Relaxed structures: TaP

In TaP, one Ta atom in 18 was replaced by Mn or Sn. All runs used one cell of 36 atoms, in which the atoms and the lattice relaxed.

TaP (I41md), relaxed in r2SCANh:
{"group": "I4_1md", "cell": {"a": 3.318, "c": 11.359}, "sites": [["P", "4a", 0, 0, 0.5832], ["Ta", "4a", 0, 0, 0]]}

Mn substituting for Ta in TaP (I41md), 1 in 18, spin-polarized, relaxed in r2SCAN:
{"group": "Imm2", "cell": {"a": 9.949, "b": 9.963, "c": 11.406}, "sites": [["Mn", "2a", 0, 0, 0.0015], ["P", "2a", 0, 0, 0.5824], ["P", "2b", 0, 0.5, 0.8342], ["P", "4c", 0.1661, 0, 0.3326], ["P", "4c", 0.1669, 0.5, 0.0828], ["P", "4d", 0, 0.1658, 0.8354], ["P", "4d", 0, 0.3341, 0.5833], ["P", "8e", 0.1674, 0.3345, 0.3329], ["P", "8e", 0.1677, 0.1663, 0.0832], ["Ta", "2b", 0, 0.5, 0.2493], ["Ta", "4c", 0.1662, 0, 0.7492], ["Ta", "4c", 0.1675, 0.5, 0.5001], ["Ta", "4d", 0, 0.1679, 0.2487], ["Ta", "4d", 0, 0.3329, 0.0004], ["Ta", "8e", 0.1661, 0.3326, 0.7503], ["Ta", "8e", 0.1666, 0.1672, 0.4998]]}

Mn substituting for Ta in TaP (I41md), 1 in 18, spin-polarized, relaxed in PBEsol (doubtful):
{"group": "Imm2", "cell": {"a": 9.879, "b": 9.897, "c": 11.252}, "sites": [["Mn", "2a", 0, 0, 0.0013], ["P", "2a", 0, 0, 0.5814], ["P", "2b", 0, 0.5, 0.3337], ["P", "4c", 0.1626, 0, 0.8377], ["P", "4c", 0.1664, 0.5, 0.0838], ["P", "4d", 0, 0.1672, 0.3336], ["P", "4d", 0, 0.3335, 0.5828], ["P", "8e", 0.1609, 0.1634, 0.0811], ["P", "8e", 0.1663, 0.3334, 0.8321], ["Ta", "2b", 0, 0.5, 0.7495], ["Ta", "4c", 0.166, 0, 0.2489], ["Ta", "4c", 0.1675, 0.5, 0.5008], ["Ta", "4d", 0, 0.166, 0.75], ["Ta", "4d", 0, 0.3344, 0.9999], ["Ta", "8e", 0.1673, 0.3333, 0.2509], ["Ta", "8e", 0.1683, 0.1681, 0.5001]]}

Mn substituting for Ta in TaP (I41md), 1 in 18, spin-polarized, relaxed in r2SCAN+rVV10:
{"group": "Imm2", "cell": {"a": 9.932, "b": 9.946, "c": 11.364}, "sites": [["Mn", "2a", 0, 0, 0.0016], ["P", "2a", 0, 0, 0.5823], ["P", "2b", 0, 0.5, 0.8341], ["P", "4c", 0.1662, 0, 0.3326], ["P", "4c", 0.167, 0.5, 0.0828], ["P", "4d", 0, 0.1655, 0.8357], ["P", "4d", 0, 0.3341, 0.5833], ["P", "8e", 0.1673, 0.3344, 0.3328], ["P", "8e", 0.1674, 0.166, 0.083], ["Ta", "2b", 0, 0.5, 0.2493], ["Ta", "4c", 0.1662, 0, 0.7493], ["Ta", "4c", 0.1675, 0.5, 0.5001], ["Ta", "4d", 0, 0.1678, 0.2487], ["Ta", "4d", 0, 0.333, 0.0005], ["Ta", "8e", 0.1661, 0.3325, 0.7504], ["Ta", "8e", 0.1667, 0.1673, 0.4998]]}

Sn substituting for Ta in TaP (I41md), 1 in 18, relaxed in r2SCAN (doubtful: the k-mesh, or the interpolation on it, may be too coarse):
{"group": "Imm2", "cell": {"a": 9.97, "b": 10.051, "c": 11.472}, "sites": [["P", "2a", 0, 0, 0.5842], ["P", "2b", 0, 0.5, 0.8316], ["P", "4c", 0.1646, 0, 0.3316], ["P", "4c", 0.1698, 0.5, 0.0834], ["P", "4d", 0, 0.1731, 0.8325], ["P", "4d", 0, 0.3347, 0.582], ["P", "8e", 0.1665, 0.3349, 0.3328], ["P", "8e", 0.1743, 0.1788, 0.0851], ["Sn", "2a", 0, 0, 0.0123], ["Ta", "2b", 0, 0.5, 0.2484], ["Ta", "4c", 0.1669, 0, 0.7499], ["Ta", "4c", 0.1689, 0.5, 0.4997], ["Ta", "4d", 0, 0.1693, 0.2489], ["Ta", "4d", 0, 0.3392, 0.9998], ["Ta", "8e", 0.1633, 0.1651, 0.4987], ["Ta", "8e", 0.1665, 0.3334, 0.7497]]}

Sn substituting for Ta in TaP (I41md), 1 in 18, relaxed in PBEsol (doubtful: the k-mesh, or the interpolation on it, may be too coarse):
{"group": "Imm2", "cell": {"a": 9.924, "b": 10.011, "c": 11.352}, "sites": [["P", "2a", 0, 0, 0.584], ["P", "2b", 0, 0.5, 0.8311], ["P", "4c", 0.1643, 0, 0.3314], ["P", "4c", 0.17, 0.5, 0.0831], ["P", "4d", 0, 0.1726, 0.8322], ["P", "4d", 0, 0.3346, 0.5819], ["P", "8e", 0.1666, 0.335, 0.3328], ["P", "8e", 0.1737, 0.1794, 0.085], ["Sn", "2a", 0, 0, 0.0127], ["Ta", "2b", 0, 0.5, 0.2486], ["Ta", "4c", 0.1668, 0, 0.75], ["Ta", "4c", 0.1688, 0.5, 0.5002], ["Ta", "4d", 0, 0.1696, 0.249], ["Ta", "4d", 0, 0.3393, 0.9997], ["Ta", "8e", 0.1631, 0.1652, 0.4987], ["Ta", "8e", 0.1666, 0.3334, 0.75]]}

Sn substituting for Ta in TaP (I41md), 1 in 18, relaxed in r2SCAN+rVV10 (doubtful: the k-mesh, or the interpolation on it, may be too coarse):
{"group": "Imm2", "cell": {"a": 9.953, "b": 10.032, "c": 11.435}, "sites": [["P", "2a", 0, 0, 0.5842], ["P", "2b", 0, 0.5, 0.8316], ["P", "4c", 0.1646, 0, 0.3316], ["P", "4c", 0.1699, 0.5, 0.0834], ["P", "4d", 0, 0.1729, 0.8326], ["P", "4d", 0, 0.3347, 0.582], ["P", "8e", 0.1665, 0.3348, 0.3328], ["P", "8e", 0.1742, 0.1787, 0.085], ["Sn", "2a", 0, 0, 0.0124], ["Ta", "2b", 0, 0.5, 0.2484], ["Ta", "4c", 0.1669, 0, 0.75], ["Ta", "4c", 0.1689, 0.5, 0.4997], ["Ta", "4d", 0, 0.1692, 0.2488], ["Ta", "4d", 0, 0.3391, 0.9998], ["Ta", "8e", 0.1633, 0.1651, 0.4988], ["Ta", "8e", 0.1665, 0.3334, 0.7497]]}
